Relaxed structures: ScZnInO4

One point defect at a time was put into strained ScZnInO4: In-on-Sc antisite; O interstitial. The perfect cell has 28 atoms. Its lattice was held, and the atoms relaxed.

ScZnInO4 (R3m), under +3% of biaxial strain in the (0001) plane, relaxed in PBEsol (VASP):
{"group": "R3m", "cell": {"a": 3.503, "c": 25.701}, "sites": [["In", "3a", 0, 0, 0.9995], ["O", "3a", 0, 0, 0.122], ["O", "3a", 0, 0, 0.2963], ["O", "3a", 0, 0, 0.7064], ["O", "3a", 0, 0, 0.869], ["Sc", "3a", 0, 0, 0.787], ["Zn", "3a", 0, 0, 0.2197]]}

A neutral In-on-Sc antisite in ScZnInO4 (R3m), under +3% of biaxial strain in the (0001) plane, 28-atom cell, relaxed in PBEsol (VASP):
{"group": "R3m", "cell": {"a": 7.005, "c": 25.701}, "sites": [["In", "3a", 0, 0, 0.2868], ["In", "3a", 0, 0, 0.4995], ["In", "9b", 0.0016, 0.5008, 0.4992], ["O", "3a", 0, 0, 0.2052], ["O", "3a", 0, 0, 0.3697], ["O", "3a", 0, 0, 0.622], ["O", "3a", 0, 0, 0.7964], ["O", "9b", 0.0006, 0.5003, 0.7962], ["O", "9b", 0.0012, 0.5006, 0.2061], ["O", "9b", 0.0017, 0.5009, 0.3695], ["O", "9b", 0.0112, 0.5056, 0.6227], ["Sc", "9b", 0.0016, 0.5008, 0.287], ["Zn", "3a", 0, 0, 0.7197], ["Zn", "9b", 0.0035, 0.5018, 0.7196]]}

A neutral O interstitial in ScZnInO4 (R3m), under +3% of biaxial strain in the (0001) plane, 28-atom cell, relaxed in PBEsol (VASP):
29
Lattice="-3.5025 6.0666 0 -7.005 0 0 0 -4.0444 8.5671" pbc="T T T"
In -5.337 3.056 0.002
In -3.582 0.024 0.067
In -0.088 0.022 0.079
In -1.837 3.051 0.079
O -7.073 2.052 1.03
O -3.619 2.062 1.016
O -5.338 5.04 1.017
O -8.82 5.088 1.058
O -7.122 0.008 3.032
O -3.537 0.05 3.049
O -8.868 3.032 3.031
Sc -5.315 -0.977 3.118
Sc -1.841 -1.003 3.085
Sc -7.117 2.027 3.094
Sc -3.601 2.046 3.085
O -5.363 3.041 3.191
O -4.662 -1.469 5.098
O -5.412 -0.168 5.1
O -1.774 -0.978 5.211
O -7.097 2.038 5.208
O -3.546 2.092 5.211
Zn -3.358 0.154 5.737
Zn -5.344 3.051 5.681
Zn -7.264 0.131 5.757
Zn -8.832 2.847 5.757
O -1.841 -3.015 7.649
O -5.351 -3.03 7.677
O -7.111 0.019 7.677
O -3.554 0.041 7.659
